Relaxed structures: GaP

A uniaxial stress strained GaP along [0001]. Positive strain is tensile. The atoms and the rest of the lattice relaxed, so that the only stress is the imposed one.

GaP (P63mc), -0.8% uniaxial strain along [0001], relaxed in PBEsol (VASP):
{"group": "P6_3mc", "cell": {"a": 3.836, "c": 6.265}, "sites": [["Ga", "2b", "1/3", "2/3", 0.9994], ["P", "2b", "1/3", "2/3", 0.3746]]}

GaP (P63mc), -1.6% uniaxial strain along [0001], relaxed in PBEsol (VASP):
{"group": "P6_3mc", "cell": {"a": 3.841, "c": 6.214}, "sites": [["Ga", "2b", "1/3", "2/3", 0.9987], ["P", "2b", "1/3", "2/3", 0.3753]]}

GaP (P63mc), -2.4% uniaxial strain along [0001], relaxed in PBEsol (VASP):
{"group": "P6_3mc", "cell": {"a": 3.847, "c": 6.164}, "sites": [["Ga", "2b", "1/3", "2/3", 0.9979], ["P", "2b", "1/3", "2/3", 0.3761]]}

GaP (P63mc), -2.4% uniaxial strain along [0001], other dimensions held, relaxed in PBEsol (VASP):
{"group": "P6_3mc", "cell": {"a": 3.831, "c": 6.164}, "sites": [["Ga", "2b", "1/3", "2/3", 0.9983], ["P", "2b", "1/3", "2/3", 0.3757]]}
